Relaxed structures: WMoS2Se2

Superlattices of WMoS2Se2 and WMoS2Te2 were built with (0001) interfaces. Each has n planes of Se and then n of Te, and n was varied. Each stands free: its atoms and lattice relaxed, so the two kinds of layer share one in-plane lattice. The two pure crystals are given unstrained, in the same structure.

WMoS2TeSe (P3m1), 1 + 1 superlattice, relaxed in PBE+D3(BJ) (VASP):
{"group": "P3m1", "cell": {"a": 3.267, "c": 12.593}, "sites": [["Mo", "1a", 0, 0, 0.7486], ["S", "1a", 0, 0, 0.1151], ["S", "1b", "1/3", "2/3", 0.6287], ["Se", "1b", "1/3", "2/3", 0.8833], ["Te", "1a", 0, 0, 0.3896], ["W", "1b", "1/3", "2/3", 0.2346]]}

WMoS2TeSe (P3m1), 2 + 2 superlattice, relaxed in PBE+D3(BJ) (VASP):
{"group": "P3m1", "cell": {"a": 3.265, "c": 25.22}, "sites": [["Mo", "1a", 0, 0, 0.3698], ["Mo", "1a", 0, 0, 0.8714], ["S", "1a", 0, 0, 0.0544], ["S", "1a", 0, 0, 0.5676], ["S", "1b", "1/3", "2/3", 0.3106], ["S", "1b", "1/3", "2/3", 0.8115], ["Se", "1a", 0, 0, 0.6956], ["Se", "1b", "1/3", "2/3", 0.9387], ["Te", "1a", 0, 0, 0.1915], ["Te", "1b", "1/3", "2/3", 0.4467], ["W", "1b", "1/3", "2/3", 0.1141], ["W", "1b", "1/3", "2/3", 0.628]]}
